Computed properties of Ta2MoVC4 (C2/m)

The starting structure is that of VTaC2 (R-3m), with 1/2 of the V replaced by Mo in one ordered arrangement.

r2SCAN: meta-GGA DFT (VASP), gave the structure
PBEsol: plane-wave DFT (GPAW), relaxed for itself
MACE-MPA-0: machine-learned potential, relaxed for itself

Computing times, on virtual CPUs of a shared server
Method | k-points | One run
r2SCAN (VASP) | 13×13×8 | not given
r2SCAN (GPAW) | 13×13×8 | 9.2 min on 8 CPUs
PBEsol (GPAW) | 13×13×8 | 4.8 min on 8 CPUs
MACE-MPA-0 | n/a | under 1 s on 1 CPU
One run is the wall time to compute the 8-atom cell from scratch, at fixed geometry with those k-points, plus any analysis of its bands, orbitals and charges, which differs between methods.

The density of states is a broadened average over interpolated bands, and can be 20% or more from the value at the Fermi level itself. The formation energy's elemental references include diamond-cubic C.

Method | Formation energy (eV/atom) | Volume per atom (Å³) | Bulk modulus (GPa) | Density of states at E_F (states/eV per atom)
r2SCAN | −0.475 | 10.46 | n/a | 0.36
PBEsol | −0.429 | 10.26 | n/a | 0.38
MACE-MPA-0 | −0.411 | 10.50 | 344 | n/a

It has no band gap in r2SCAN, and the states at the Fermi level are mainly V d, Mo d and Ta d.

At 0 K, MACE-MPA-0 finds no imaginary vibration in a supercell of 64 atoms.

Monoclinic, C2/m (No. 12), with a = 10.175 Å, b = 3.102 Å, c = 5.387 Å, β = 100.2°
C 4i (0.1210, 0, 0.381), 4i (0.3761, 0, 0.133)
V 2d (0, 1/2, 1/2)
Mo 2a (0, 0, 0)
Ta 4i (0.7485, 0, 0.251)